Relaxed structures: Ni9InSb2

In Ni9InSb2, every Ni atom was replaced by Pd, Cd or Au. Each began in the structure of Ni9InSb2, and the atoms and the lattice relaxed within its symmetry.

Ni9InSb2 (P-3m1), relaxed in PBEsol (our DFT code):
{"group": "P-3m1", "cell": {"a": 5.202, "c": 6.356}, "sites": [["In", "1a", 0, 0, 0], ["Ni", "3e", 0, 0.5, 0], ["Ni", "6i", 0.1675, 0.335, 0.3352], ["Sb", "2d", "1/3", "2/3", 0.6696]]}

Ni9InSb2 (P-3m1), relaxed in rVV10 (VASP):
{"group": "P-3m1", "cell": {"a": 5.322, "c": 6.502}, "sites": [["In", "1a", 0, 0, 0], ["Ni", "3e", 0, 0.5, 0], ["Ni", "6i", 0.1674, 0.3347, 0.3349], ["Sb", "2d", "1/3", "2/3", 0.6696]]}

Ni9InSb2 (P-3m1), relaxed in SOGGA11 (VASP):
{"group": "P-3m1", "cell": {"a": 5.407, "c": 6.607}, "sites": [["In", "1a", 0, 0, 0], ["Ni", "3e", 0, 0.5, 0], ["Ni", "6i", 0.1675, 0.3351, 0.3352], ["Sb", "2d", "1/3", "2/3", 0.6699]]}

Ni9InSb2 (P-3m1), relaxed in r2SCAN+rVV10 (our DFT code):
{"group": "P-3m1", "cell": {"a": 5.2, "c": 6.353}, "sites": [["In", "1a", 0, 0, 0], ["Ni", "3e", 0, 0.5, 0], ["Ni", "6i", 0.1675, 0.335, 0.3353], ["Sb", "2d", "1/3", "2/3", 0.67]]}

Ni9InSb2 (P-3m1), relaxed in WC (SIESTA):
{"group": "P-3m1", "cell": {"a": 5.215, "c": 6.381}, "sites": [["In", "1a", 0, 0, 0], ["Ni", "3e", 0, 0.5, 0], ["Ni", "6i", 0.1672, 0.3344, 0.3347], ["Sb", "2d", "1/3", "2/3", 0.6693]]}

Pd9InSb2 (P-3m1), relaxed in PBEsol (our DFT code):
{"group": "P-3m1", "cell": {"a": 5.629, "c": 6.881}, "sites": [["In", "1a", 0, 0, 0], ["Pd", "3e", 0, 0.5, 0], ["Pd", "6i", 0.1668, 0.3335, 0.3334], ["Sb", "2d", "1/3", "2/3", 0.6687]]}

Pd9InSb2 (P-3m1), relaxed in SOGGA11 (VASP):
{"group": "P-3m1", "cell": {"a": 5.729, "c": 6.998}, "sites": [["In", "1a", 0, 0, 0], ["Pd", "3e", 0, 0.5, 0], ["Pd", "6i", 0.167, 0.334, 0.3341], ["Sb", "2d", "1/3", "2/3", 0.6695]]}

Pd9InSb2 (P-3m1), relaxed in r2SCAN+rVV10 (our DFT code):
{"group": "P-3m1", "cell": {"a": 5.648, "c": 6.901}, "sites": [["In", "1a", 0, 0, 0], ["Pd", "3e", 0, 0.5, 0], ["Pd", "6i", 0.1667, 0.3334, 0.3333], ["Sb", "2d", "1/3", "2/3", 0.6695]]}

Pd9InSb2 (P-3m1), relaxed in HSE06 (our DFT code):
{"group": "P-3m1", "cell": {"a": 5.666, "c": 6.915}, "sites": [["In", "1a", 0, 0, 0], ["Pd", "3e", 0, 0.5, 0], ["Pd", "6i", 0.167, 0.3339, 0.334], ["Sb", "2d", "1/3", "2/3", 0.6699]]}

Cd9InSb2 (P-3m1), relaxed in PBEsol (our DFT code):
{"group": "P-3m1", "cell": {"a": 6.833, "c": 6.838}, "sites": [["Cd", "3e", 0, 0.5, 0], ["Cd", "6i", 0.1627, 0.3255, 0.3286], ["In", "1a", 0, 0, 0], ["Sb", "2d", "1/3", "2/3", 0.6536]]}

Cd9InSb2 (P-3m1), relaxed in SOGGA11 (VASP):
{"group": "P-3m1", "cell": {"a": 7.141, "c": 6.997}, "sites": [["Cd", "3e", 0, 0.5, 0], ["Cd", "6i", 0.1647, 0.3294, 0.3295], ["In", "1a", 0, 0, 0], ["Sb", "2d", "1/3", "2/3", 0.6552]]}

Cd9InSb2 (P-3m1), relaxed in r2SCAN+rVV10 (our DFT code):
{"group": "P-3m1", "cell": {"a": 6.901, "c": 6.82}, "sites": [["Cd", "3e", 0, 0.5, 0], ["Cd", "6i", 0.1626, 0.3253, 0.3281], ["In", "1a", 0, 0, 0], ["Sb", "2d", "1/3", "2/3", 0.6518]]}

Cd9InSb2 (P-3m1), relaxed in HSE06 (our DFT code):
{"group": "P-3m1", "cell": {"a": 6.944, "c": 6.964}, "sites": [["Cd", "3e", 0, 0.5, 0], ["Cd", "6i", 0.1635, 0.327, 0.3287], ["In", "1a", 0, 0, 0], ["Sb", "2d", "1/3", "2/3", 0.6519]]}

Au9InSb2 (P-3m1), relaxed in PBEsol (our DFT code):
{"group": "P-3m1", "cell": {"a": 6.004, "c": 7.154}, "sites": [["Au", "3e", 0, 0.5, 0], ["Au", "6i", 0.1641, 0.3281, 0.3271], ["In", "1a", 0, 0, 0], ["Sb", "2d", "1/3", "2/3", 0.6591]]}

Au9InSb2 (P-3m1), relaxed in rVV10 (VASP):
{"group": "P-3m1", "cell": {"a": 6.211, "c": 7.352}, "sites": [["Au", "3e", 0, 0.5, 0], ["Au", "6i", 0.164, 0.3281, 0.3271], ["In", "1a", 0, 0, 0], ["Sb", "2d", "1/3", "2/3", 0.6603]]}

Au9InSb2 (P-3m1), relaxed in SOGGA11 (VASP):
{"group": "P-3m1", "cell": {"a": 6.079, "c": 7.194}, "sites": [["Au", "3e", 0, 0.5, 0], ["Au", "6i", 0.1638, 0.3275, 0.327], ["In", "1a", 0, 0, 0], ["Sb", "2d", "1/3", "2/3", 0.6608]]}

Au9InSb2 (P-3m1), relaxed in r2SCAN+rVV10 (our DFT code):
{"group": "P-3m1", "cell": {"a": 6.043, "c": 7.146}, "sites": [["Au", "3e", 0, 0.5, 0], ["Au", "6i", 0.1636, 0.3272, 0.3264], ["In", "1a", 0, 0, 0], ["Sb", "2d", "1/3", "2/3", 0.6596]]}

Au9InSb2 (P-3m1), relaxed in HSE06 (our DFT code):
{"group": "P-3m1", "cell": {"a": 6.062, "c": 7.218}, "sites": [["Au", "3e", 0, 0.5, 0], ["Au", "6i", 0.164, 0.3281, 0.3272], ["In", "1a", 0, 0, 0], ["Sb", "2d", "1/3", "2/3", 0.6603]]}

Au9InSb2 (P-3m1), relaxed in WC (SIESTA):
{"group": "P-3m1", "cell": {"a": 5.982, "c": 7.224}, "sites": [["Au", "3e", 0, 0.5, 0], ["Au", "6i", 0.1644, 0.3287, 0.3277], ["In", "1a", 0, 0, 0], ["Sb", "2d", "1/3", "2/3", 0.6598]]}

Pd9InSb2 (P-3m1), held on the lattice of Ni9InSb2, relaxed in r2SCAN (our DFT code):
{"group": "P-3m1", "cell": {"a": 5.219, "c": 6.376}, "sites": [["In", "1a", 0, 0, 0], ["Pd", "3e", 0, 0.5, 0], ["Pd", "6i", 0.1668, 0.3335, 0.3335], ["Sb", "2d", "1/3", "2/3", 0.6684]]}

Pd9InSb2 (P-3m1), held on the lattice of Ni9InSb2, relaxed in PBEsol (our DFT code):
{"group": "P-3m1", "cell": {"a": 5.202, "c": 6.356}, "sites": [["In", "1a", 0, 0, 0], ["Pd", "3e", 0, 0.5, 0], ["Pd", "6i", 0.1668, 0.3335, 0.3335], ["Sb", "2d", "1/3", "2/3", 0.6682]]}

Pd9InSb2 (P-3m1), held on the lattice of Ni9InSb2, relaxed in SOGGA11 (VASP):
{"group": "P-3m1", "cell": {"a": 5.407, "c": 6.607}, "sites": [["In", "1a", 0, 0, 0], ["Pd", "3e", 0, 0.5, 0], ["Pd", "6i", 0.167, 0.334, 0.334], ["Sb", "2d", "1/3", "2/3", 0.6689]]}

Pd9InSb2 (P-3m1), held on the lattice of Ni9InSb2, relaxed in r2SCAN+rVV10 (our DFT code):
{"group": "P-3m1", "cell": {"a": 5.2, "c": 6.353}, "sites": [["In", "1a", 0, 0, 0], ["Pd", "3e", 0, 0.5, 0], ["Pd", "6i", 0.1668, 0.3335, 0.3334], ["Sb", "2d", "1/3", "2/3", 0.6684]]}

Pd9InSb2 (P-3m1), held on the lattice of Ni9InSb2, relaxed in HSE06 (our DFT code):
{"group": "P-3m1", "cell": {"a": 5.21, "c": 6.363}, "sites": [["In", "1a", 0, 0, 0], ["Pd", "3e", 0, 0.5, 0], ["Pd", "6i", 0.1669, 0.3337, 0.3337], ["Sb", "2d", "1/3", "2/3", 0.6687]]}
